Crystal record: CsAgS3 (C2/c)

The starting structure is a calculated one from the Open Quantum Materials Database.

Method
The geometry is from r2SCAN (our DFT code, 500 eV cutoff) under symmetry constraints. Single-point runs followed with the hybrid HSE06 (Quantum ESPRESSO). Values from PBEsol (our DFT code) and the machine-learned potential MACE-MPA-0 follow a separate relaxation.

Computing times, on virtual CPUs of a shared AMD EPYC server
Method | k-points | One run
r2SCAN (our DFT code) | 5×5×4 | 78 s on 1 CPU
r2SCAN (VASP) | 5×5×4 | not given
PBEsol (our DFT code) | 5×5×4 | 57 s on 1 CPU
SCAN+rVV10 (VASP) | 5×5×4 | not given
r2SCAN+D3(BJ) (our DFT code) | 5×5×4 | 42 s on 1 CPU
HSE06 (Quantum ESPRESSO) | 3×3×2 | not given
MACE-MPA-0 | n/a | under 1 s on 1 CPU
One run is the wall time to compute the 10-atom cell from scratch, at fixed geometry with those k-points, plus any analysis of its bands, orbitals and charges, which differs between methods.

The HSE06 k-mesh misses a band edge, which was reached by a step of 0.24 eV along the r2SCAN bands. The formation energy's elemental references include the S8 molecule.

Structure
Monoclinic, C2/c (No. 15), with a = 6.141 Å, b = 13.372 Å, c = 7.600 Å, β = 113.4°
S 4e (0, 0.1772, 1/4), 8f (0.273, 0.0864, 0.436)
Ag 4e (0, 0.5551, 1/4)
Cs 4e (0, 0.1553, 3/4)

Properties
Property | Method and value
Band gap (eV) | r2SCAN gives 1.52, HSE06 gives 2.21, PBEsol gives 1.07
Formation energy (eV/atom) | r2SCAN gives −0.568, PBEsol gives −0.475, MACE-MPA-0 gives −0.441
Volume per atom (Å³) | r2SCAN gives 28.63, PBEsol gives 26.82, MACE-MPA-0 gives 30.67
Bulk modulus (GPa) | PBEsol gives 17
Harmonic-mean electron mass (m_e) | r2SCAN gives 0.514, PBEsol gives 0.414
Harmonic-mean hole mass (m_e) | r2SCAN gives 1.85, PBEsol gives 1.30
Shear modulus (GPa) | PBEsol gives 7
Debye temperature from elasticity (K) | PBEsol gives 147
Highest TO phonon at Γ (cm⁻¹) | PBEsol gives 415, MACE-MPA-0 gives 422

In r2SCAN the gap is indirect; the valence edge is mainly S p.

Stability
At 0 K, PBEsol finds no imaginary vibration at the zone centre, though MACE-MPA-0 finds almost no stiffness against one strain.